Crystal record: TlInP2 (P4/mmm)

This crystal was modelled from TlInBi2 (P4/mmm; itself made from TlBi by substitution) by replacing Bi by P.

How was it computed?
PBEsol: plane-wave DFT (VASP), gave the structure
MACE-MPA-0: machine-learned potential, relaxed for itself

Computing times, on virtual CPUs of a shared server
Method | k-points | One run
PBEsol (VASP) | 11×11×7 | 1.9 min on 1 CPU
r2SCAN (VASP) | 11×11×7 | 6.9 min on 1 CPU
MACE-MPA-0 | n/a | under 1 s on 1 CPU
One run is the wall time to compute the 4-atom cell from scratch, at fixed geometry with those k-points, plus any analysis of its bands, orbitals and charges, which differs between methods.

A machine-learned potential finds that this structure, once disturbed, distorts and gains at least 189 meV per atom. The density of states is a broadened average over interpolated bands, and can be 20% or more from the value at the Fermi level itself. The formation energy's elemental references include orthorhombic P. The Fermi velocity is from interpolated bands, which at times puts it 10 to 20% too low.

Where are the atoms?
The crystal is tetragonal (P4/mmm). Its primitive cell in POSCAR format:
TlInP2
1.0
3.7087 0 0
0 3.7087 0
0 0 6.606
In Tl P
1 1 2
Direct
0 0 0
0 0 0.5
0.5 0.5 0.1696
0.5 0.5 0.8304

What does the calculation predict?
Method | Formation energy (eV/atom) | Volume per atom (Å³) | Density of states at E_F (states/eV per atom) | Mean Fermi velocity (10⁵ m/s)
PBEsol | 0.195 | 22.72 | 0.37 | 8.4
MACE-MPA-0 | 0.192 | 24.79 | n/a | n/a

It has no band gap in PBEsol.

What is known of its stability?
At 0 K, MACE-MPA-0 finds it unstable, with imaginary vibration at the zone centre (down to 114i cm⁻¹). In PBEsol it is unstable against its elements.